Relaxed structures: TaNbCo6

In TaNbCo6, every Ta atom was replaced by Al, Ti, V or Mo. Each began in the structure of TaNbCo6, and the atoms and the lattice relaxed within its symmetry.

TaNbCo6 (P4/mmm), relaxed in LDA (VASP):
{"group": "P4/mmm", "cell": {"a": 3.558, "c": 7.116}, "sites": [["Co", "1c", 0.5, 0.5, 0], ["Co", "1d", 0.5, 0.5, 0.5], ["Co", "4i", 0, 0.5, 0.2497], ["Nb", "1a", 0, 0, 0], ["Ta", "1b", 0, 0, 0.5]]}

TiNbCo6 (P4/mmm), relaxed in LDA (VASP):
{"group": "P4/mmm", "cell": {"a": 3.528, "c": 7.031}, "sites": [["Co", "1c", 0.5, 0.5, 0], ["Co", "1d", 0.5, 0.5, 0.5], ["Co", "4i", 0, 0.5, 0.2547], ["Nb", "1a", 0, 0, 0], ["Ti", "1b", 0, 0, 0.5]]}

VNbCo6 (P4/mmm), relaxed in LDA (VASP):
{"group": "P4/mmm", "cell": {"a": 3.5, "c": 6.979}, "sites": [["Co", "1c", 0.5, 0.5, 0], ["Co", "1d", 0.5, 0.5, 0.5], ["Co", "4i", 0, 0.5, 0.2614], ["Nb", "1a", 0, 0, 0], ["V", "1b", 0, 0, 0.5]]}

MoNbCo6 (P4/mmm), relaxed in LDA (VASP):
{"group": "P4/mmm", "cell": {"a": 3.534, "c": 7.071}, "sites": [["Co", "1c", 0.5, 0.5, 0], ["Co", "1d", 0.5, 0.5, 0.5], ["Co", "4i", 0, 0.5, 0.2563], ["Mo", "1b", 0, 0, 0.5], ["Nb", "1a", 0, 0, 0]]}
